Computed properties of SrYAu2Al2 (Pmn21)

SrYAu2Al2 was built from CaAuAl (Pnma) by replacing Ca by Sr, then replacing 50% of the Sr by Y in an ordered pattern.

How was it computed?
r2SCAN: meta-GGA DFT (VASP), gave the structure
HSE06: hybrid DFT (VASP), at the r2SCAN geometry
PBEsol: plane-wave DFT (VASP), relaxed for itself
MACE-MPA-0: machine-learned potential, relaxed for itself

Computing times, on virtual CPUs of a shared AMD EPYC server
Method | k-points | One run
r2SCAN (VASP) | 4×7×4 | not given
r2SCAN (GPAW) | 4×7×4 | 13 min on 8 CPUs
PBEsol (VASP) | 4×7×4 | not given
v2-sregTM (VASP) | 4×7×4 | not given
r2SCAN+rVV10 (VASP) | 4×7×4 | not given
HSE06 (VASP) | 4×8×4 | not given
MACE-MPA-0 | n/a | under 1 s on 1 CPU
One run is the wall time to compute the 12-atom cell from scratch, at fixed geometry with those k-points, plus any analysis of its bands, orbitals and charges, which differs between methods. HSE06 (VASP) takes its exact exchange from every second k-point along each axis.

HSE06 tends to make a metal's bands too wide and its moments too large, so a GGA is often nearer to measurement. The density of states is a broadened average over interpolated bands, and can be 20% or more from the value at the Fermi level itself.

Where are the atoms?
The crystal is orthorhombic (Pmn21). Its primitive cell in POSCAR format:
SrYAu2Al2
1.0
7.4909 0 0
0 4.5479 0
0 0 7.7883
Al Sr Y Au
4 2 2 4
Direct
0.6657 0.25 0.0803
0.3218 0.75 0.9249
0.8343 0.75 0.5803
0.1782 0.25 0.4249
0.5094 0.25 0.6914
0.9906 0.75 0.1914
0.4906 0.75 0.299
0.0094 0.25 0.799
0.7907 0.25 0.4061
0.2006 0.75 0.5982
0.7093 0.75 0.9061
0.2994 0.25 0.0982

What does the calculation predict?
Property | r2SCAN | HSE06 | PBEsol | MACE-MPA-0
Formation energy (eV/atom) | −0.745 | n/a | −0.697 | −0.670
Volume per atom (Å³) | 22.11 | n/a | 21.55 | 22.47
Bulk modulus (GPa) | n/a | n/a | n/a | 62
Density of states within 0.4 eV of E_F (states/eV per atom) | 0.52 | 0.42 | 0.57 | n/a

It has no band gap in r2SCAN. It has none in HSE06 either.

What is known of its stability?
At 0 K, MACE-MPA-0 finds no imaginary vibration in a supercell of 24 atoms. Its r2SCAN energy of mixing from SrAuAl and YAuAl in the Pnma structure is +40 meV/atom.